Relaxed structures: PbTi2SnO6

Hydrostatic pressure was applied to PbTi2SnO6. The atoms and the lattice relaxed at each pressure.

PbTi2SnO6 (P4/mmm), unstable to distortion according to a learned potential, relaxed in r2SCAN (our DFT code):
{"group": "P4/mmm", "cell": {"a": 3.925, "c": 7.85}, "sites": [["O", "1c", 0.5, 0.5, 0], ["O", "1d", 0.5, 0.5, 0.5], ["O", "4i", 0, 0.5, 0.2477], ["Pb", "1b", 0, 0, 0.5], ["Sn", "1a", 0, 0, 0], ["Ti", "2h", 0.5, 0.5, 0.2487]]}

PbTi2SnO6 (P4/mmm), at 1.5 GPa, relaxed in r2SCAN (our DFT code):
{"group": "P4/mmm", "cell": {"a": 3.915, "c": 7.83}, "sites": [["O", "1c", 0.5, 0.5, 0], ["O", "1d", 0.5, 0.5, 0.5], ["O", "4i", 0, 0.5, 0.2477], ["Pb", "1b", 0, 0, 0.5], ["Sn", "1a", 0, 0, 0], ["Ti", "2h", 0.5, 0.5, 0.2487]]}

PbTi2SnO6 (P4/mmm), at 1.5 GPa, relaxed in PBE (VASP):
{"group": "P4/mmm", "cell": {"a": 3.947, "c": 7.893}, "sites": [["O", "1c", 0.5, 0.5, 0], ["O", "1d", 0.5, 0.5, 0.5], ["O", "4i", 0, 0.5, 0.2475], ["Pb", "1b", 0, 0, 0.5], ["Sn", "1a", 0, 0, 0], ["Ti", "2h", 0.5, 0.5, 0.2486]]}

PbTi2SnO6 (P4/mmm), at 3 GPa, relaxed in r2SCAN (our DFT code):
{"group": "P4/mmm", "cell": {"a": 3.906, "c": 7.811}, "sites": [["O", "1c", 0.5, 0.5, 0], ["O", "1d", 0.5, 0.5, 0.5], ["O", "4i", 0, 0.5, 0.2477], ["Pb", "1b", 0, 0, 0.5], ["Sn", "1a", 0, 0, 0], ["Ti", "2h", 0.5, 0.5, 0.2487]]}

PbTi2SnO6 (P4/mmm), at 4.5 GPa, relaxed in r2SCAN (our DFT code):
{"group": "P4/mmm", "cell": {"a": 3.896, "c": 7.792}, "sites": [["O", "1c", 0.5, 0.5, 0], ["O", "1d", 0.5, 0.5, 0.5], ["O", "4i", 0, 0.5, 0.2477], ["Pb", "1b", 0, 0, 0.5], ["Sn", "1a", 0, 0, 0], ["Ti", "2h", 0.5, 0.5, 0.2487]]}

PbTi2SnO6 (P4/mmm), at 4.5 GPa, relaxed in PBE (VASP):
{"group": "P4/mmm", "cell": {"a": 3.926, "c": 7.851}, "sites": [["O", "1c", 0.5, 0.5, 0], ["O", "1d", 0.5, 0.5, 0.5], ["O", "4i", 0, 0.5, 0.2475], ["Pb", "1b", 0, 0, 0.5], ["Sn", "1a", 0, 0, 0], ["Ti", "2h", 0.5, 0.5, 0.2486]]}

PbTi2SnO6 (P4/mmm), at 6 GPa, relaxed in r2SCAN (our DFT code):
{"group": "P4/mmm", "cell": {"a": 3.887, "c": 7.774}, "sites": [["O", "1c", 0.5, 0.5, 0], ["O", "1d", 0.5, 0.5, 0.5], ["O", "4i", 0, 0.5, 0.2476], ["Pb", "1b", 0, 0, 0.5], ["Sn", "1a", 0, 0, 0], ["Ti", "2h", 0.5, 0.5, 0.2487]]}
